Relaxed structures: AlBNP

In AlBNP at 5 GPa, every P atom was replaced by As or Sb. Each began in the structure of AlBNP, and the atoms and the lattice relaxed at 5 GPa within its symmetry.

AlBNAs (P3m1), at 5 GPa, relaxed in PBE (Quantum ESPRESSO):
{"group": "P3m1", "cell": {"a": 3.236, "c": 5.4}, "sites": [["Al", "1b", "1/3", "2/3", 0.4436], ["As", "1b", "1/3", "2/3", 0.9004], ["B", "1a", 0, 0, 0.0562], ["N", "1a", 0, 0, 0.3498]]}

AlBNSb (P3m1), at 5 GPa, relaxed in PBE (Quantum ESPRESSO):
{"group": "P3m1", "cell": {"a": 3.387, "c": 5.716}, "sites": [["Al", "1b", "1/3", "2/3", 0.4252], ["B", "1a", 0, 0, 0.0766], ["N", "1a", 0, 0, 0.3533], ["Sb", "1b", "1/3", "2/3", 0.895]]}
